Orthorhombic Ni2AgSn from first principles

The starting structure is that of Ni3Sn (P6_3/mmc), with 1/3 of the Ni replaced by Ag in one ordered arrangement.

How was it computed?
We optimised the atoms and lattice with plane-wave r2SCAN in our DFT code, keeping the symmetry. For comparison we relaxed it with the hybrid HSE06 (our DFT code) and PBEsol (our DFT code).

Computing times, on virtual CPUs of a shared AMD EPYC server
Method | k-points | One run
r2SCAN (our DFT code) | 9×8×8 | 2 min on 1 CPU
r2SCAN (VASP) | 9×8×8 | not given
PBEsol (our DFT code) | 9×8×8 | 1.7 min on 1 CPU
r2SCAN+rVV10 (our DFT code) | 9×8×8 | 92 s on 1 CPU
TM (VASP) | 9×8×8 | not given
HSE06 (our DFT code) | 7×7×7 | 58 s on 8 CPUs
One run is the wall time to compute the 8-atom cell from scratch, at fixed geometry with those k-points, plus any analysis of its bands, orbitals and charges, which differs between methods.

The properties listed below are for a state with no moment on Ni. HSE06 tends to make a metal's bands too wide and its moments too large, so a GGA is often nearer to measurement. The density of states is a broadened average over interpolated bands, and can be 20% or more from the value at the Fermi level itself. The k-mesh alone can make changes of about 3% in the density of states, so its trend here is hardly resolved.

Where are the atoms?
data_Ni2AgSn
_symmetry_space_group_name_H-M 'Ama2'
_symmetry_Int_Tables_number 40
_cell_length_a 4.406
_cell_length_b 9.724
_cell_length_c 5.424
_cell_angle_alpha 90
_cell_angle_beta 90
_cell_angle_gamma 90
loop_
_atom_site_label
_atom_site_fract_x
_atom_site_fract_y
_atom_site_fract_z
Ni1 0.75 0.1755 0.0013
Ni2 0.25 0.077 0.2498
Ag1 0.25 0.0784 0.7695
Sn1 0.75 0.1682 0.4794

What is known of its stability?
At 0 K, PBEsol finds no imaginary vibration at the zone centre. In r2SCAN it is unstable against its elements.

What does the calculation predict?
Method | Formation energy (eV/atom) | Volume per atom (Å³) | Density of states at E_F (states/eV per atom) | Highest phonon at Γ (cm⁻¹)
r2SCAN | 0.084 | 14.53 | 0.61 | n/a
HSE06 | 0.028 | 14.58 | 0.40 | n/a
PBEsol | −0.021 | 14.27 | 0.64 | 230

It has no band gap in r2SCAN, and the states at the Fermi level are mainly Ni d. It has none in HSE06 either.